Orthorhombic Hf4V4Si3Ge from first principles

This crystal was derived from HfVGe (I4/mmm) by replacing 75% of the Ge by Si in an ordered pattern.

VASP relaxed the cell in r2SCAN, with PBE PAW potentials (Si, V_sv, Ge_d, Hf_pv), a 500 eV cutoff, Gaussian smearing of 0.1 eV. That geometry also served for SOGGA (VASP). A copy was also relaxed with PBEsol (VASP) and the machine-learned potential MACE-MPA-0.

Computing times, on virtual CPUs of a shared Intel Xeon server
Method | k-points | One run
r2SCAN (VASP) | 6×6×6 | not given
r2SCAN (GPAW) | 6×6×6 | 6.6 min on 8 CPUs
PBEsol (VASP) | 6×6×6 | not given
SOGGA (VASP) | 6×6×6 | not given
MACE-MPA-0 | n/a | under 1 s on 1 CPU
One run is the wall time to compute the 12-atom cell from scratch, at fixed geometry with those k-points, plus any analysis of its bands, orbitals and charges, which differs between methods.

SOGGA is a GGA for solids, which keeps the gradient expansion to second order. The density of states is a broadened average over interpolated bands, and can be 20% or more from the value at the Fermi level itself.

Orthorhombic, Amm2 (No. 38), with a = 5.192 Å, b = 5.193 Å, c = 14.226 Å
V 8f (0.247, 0.247, 0.4990)
Si 2b (1/2, 0, 0.8738), 2a (0, 0, 0.3722), 2a (0, 0, 0.6272)
Ge 2b (1/2, 0, 0.1277)
Hf 2b (1/2, 0, 0.6780), 2a (0, 0, 0.1777), 2a (0, 0, 0.8226), 2b (1/2, 0, 0.3248)

At 0 K, MACE-MPA-0 finds it unstable, with imaginary vibration at the zone centre (down to 111i cm⁻¹).

Property | r2SCAN | PBEsol | MACE-MPA-0 | SOGGA
Formation energy (eV/atom) | −0.746 | −0.738 | −0.672 | n/a
Volume per atom (Å³) | 15.98 | 15.69 | 16.09 | n/a
Density of states within 0.4 eV of E_F (states/eV per atom) | 0.52 | 0.58 | n/a | 0.58

It has no band gap in r2SCAN, and the states at the Fermi level are mainly V d and Hf d.